Relaxed structures from a DFT study of Cr on Ga's site in GaSb (F-43m)

They can include metastable forms and reference structures, such as a clean host or a free molecule. Learned potentials proposed many of the starting structures, and made any amorphous part.

A periodic cell (CrGa26Sb27, charge -3, net moment 4 μB), relaxed in DD-RSH-CAM:
54
Lattice="9.157 0 -9.157 0 9.157 -9.157 9.157 9.157 0" pbc="T T T"
Ga 12.188 12.196 -18.275
Ga 15.268 15.27 -18.256
Sb 10.65 10.678 -16.82
Sb 13.721 13.726 -16.793
Sb 16.758 16.789 -16.75
Ga 12.18 9.217 -15.288
Ga 9.194 12.194 -15.281
Ga 15.243 12.207 -15.252
Ga 18.259 15.26 -15.27
Ga 15.254 18.28 -15.25
Sb 10.688 7.635 -13.765
Sb 7.627 10.697 -13.741
Sb 13.731 10.67 -13.737
Sb 10.671 13.727 -13.747
Sb 16.797 13.728 -13.728
Sb 13.739 16.775 -13.734
Ga 12.209 6.125 -12.208
Ga 9.159 9.148 -12.229
Ga 15.286 9.225 -12.181
Ga 6.118 12.225 -12.193
Ga 12.214 12.205 -12.227
Ga 18.27 12.192 -12.195
Ga 15.265 15.242 -12.207
Ga 9.212 15.274 -12.199
Ga 12.223 18.28 -12.221
Sb 10.696 4.574 -10.694
Sb 7.635 7.642 -10.677
Sb 13.772 7.635 -10.683
Sb 4.57 10.697 -10.685
Sb 10.691 10.686 -10.685
Sb 16.813 10.691 -10.651
Sb 13.742 13.726 -10.677
Sb 7.642 13.773 -10.67
Sb 10.727 16.787 -10.713
Ga 9.155 6.081 -9.159
Ga 12.229 9.15 -9.162
Ga 6.085 9.151 -9.154
Ga 9.157 12.208 -9.159
Ga 15.273 12.196 -9.195
Ga 12.207 15.259 -9.21
Cr 9.153 18.238 -9.166
Sb 7.62 4.576 -7.615
Sb 4.548 7.638 -7.625
Sb 10.682 7.639 -7.632
Sb 7.629 10.691 -7.622
Sb 13.751 10.694 -7.62
Sb 10.682 13.767 -7.634
Ga 6.107 6.129 -6.101
Ga 12.201 6.094 -6.109
Ga 9.153 9.154 -6.087
Ga 12.199 12.215 -6.116
Sb 4.584 4.59 -4.573
Sb 10.694 10.696 -4.562
Sb 7.632 7.64 -4.541

A periodic cell (CrGa26Sb27, charge -1, net moment 4 μB), relaxed in HSE06:
54
Lattice="9.157 0 -9.157 0 9.157 -9.157 9.157 9.157 0" pbc="T T T"
Ga 12.197 12.208 -18.272
Ga 15.267 15.256 -18.292
Sb 10.672 10.689 -16.785
Sb 13.729 13.739 -16.791
Sb 16.818 16.733 -16.79
Ga 6.14 9.144 -15.286
Ga 12.192 9.206 -15.269
Ga 9.194 12.212 -15.262
Ga 15.25 12.211 -15.252
Ga 12.214 15.261 -15.255
Ga 18.302 15.246 -15.244
Sb 10.687 7.636 -13.744
Sb 7.64 10.69 -13.744
Sb 13.733 10.673 -13.735
Sb 10.683 13.738 -13.738
Sb 16.782 13.739 -13.728
Sb 13.732 16.811 -13.732
Ga 12.211 6.116 -12.2
Ga 9.159 9.153 -12.211
Ga 15.276 9.202 -12.202
Ga 6.098 12.199 -12.209
Ga 12.219 12.211 -12.211
Ga 18.282 12.219 -12.212
Ga 9.169 15.248 -12.218
Ga 15.253 15.263 -12.205
Sb 10.689 4.57 -10.687
Sb 7.631 7.63 -10.676
Sb 13.759 7.638 -10.683
Sb 4.559 10.69 -10.672
Sb 10.685 10.687 -10.681
Sb 16.792 10.701 -10.699
Sb 7.621 13.735 -10.691
Sb 13.736 13.74 -10.675
Sb 10.657 16.74 -10.673
Ga 9.157 6.085 -9.155
Ga 6.092 9.153 -9.153
Ga 12.219 9.151 -9.158
Ga 9.155 12.216 -9.155
Ga 15.274 12.21 -9.197
Ga 12.201 15.259 -9.174
Sb 7.626 4.567 -7.625
Sb 4.554 7.639 -7.628
Sb 10.682 7.626 -7.634
Sb 7.624 10.689 -7.631
Sb 13.759 10.683 -7.645
Sb 10.689 13.735 -7.622
Ga 6.103 6.115 -6.112
Ga 9.153 9.152 -6.104
Ga 12.218 12.196 -6.109
Sb 4.576 4.584 -4.581
Sb 7.627 7.636 -4.569
Sb 10.671 10.69 -4.575
Ga 12.173 9.152 -3.024
Cr 9.143 9.142 -0.005

A periodic cell (CrGa26Sb27, charge -1, net moment 4 μB), relaxed in DD-RSH-CAM:
54
Lattice="9.157 0 -9.157 0 9.157 -9.157 9.157 9.157 0" pbc="T T T"
Ga 12.199 12.2 -18.276
Ga 15.261 15.261 -18.28
Sb 10.687 10.697 -16.774
Sb 13.727 13.73 -16.791
Sb 16.815 16.727 -16.775
Ga 12.201 9.199 -15.262
Ga 9.19 12.206 -15.26
Ga 15.253 12.208 -15.252
Ga 12.211 15.256 -15.256
Ga 15.292 18.282 -15.278
Ga 9.141 6.088 -15.23
Sb 10.693 7.636 -13.739
Sb 7.631 10.69 -13.738
Sb 13.733 10.676 -13.733
Sb 10.684 13.727 -13.736
Sb 16.781 13.731 -13.722
Sb 13.736 16.804 -13.728
Ga 12.21 6.11 -12.194
Ga 9.16 9.155 -12.212
Ga 15.27 9.194 -12.213
Ga 6.113 12.218 -12.195
Ga 12.224 12.212 -12.204
Ga 18.299 12.218 -12.224
Ga 9.175 15.254 -12.227
Ga 15.254 15.252 -12.196
Ga 12.181 18.298 -12.192
Sb 10.688 4.562 -10.685
Sb 7.632 7.63 -10.677
Sb 13.758 7.638 -10.686
Sb 4.566 10.69 -10.683
Sb 10.686 10.687 -10.68
Sb 16.783 10.719 -10.731
Sb 13.741 13.731 -10.662
Sb 7.638 13.76 -10.676
Sb 10.66 16.751 -10.686
Ga 9.16 6.086 -9.158
Ga 6.095 9.156 -9.155
Ga 12.223 9.154 -9.158
Cr 18.288 9.158 -9.166
Ga 9.158 12.217 -9.156
Ga 15.282 12.197 -9.185
Ga 12.204 15.271 -9.177
Sb 7.634 4.561 -7.63
Sb 4.561 7.64 -7.626
Sb 10.683 7.63 -7.634
Sb 7.628 10.687 -7.63
Sb 13.758 10.682 -7.633
Sb 10.675 13.761 -7.635
Ga 6.106 6.104 -6.12
Ga 9.158 9.156 -6.1
Ga 12.215 12.222 -6.127
Sb 4.58 4.585 -4.578
Sb 7.621 7.631 -4.58
Sb 10.693 10.699 -4.59
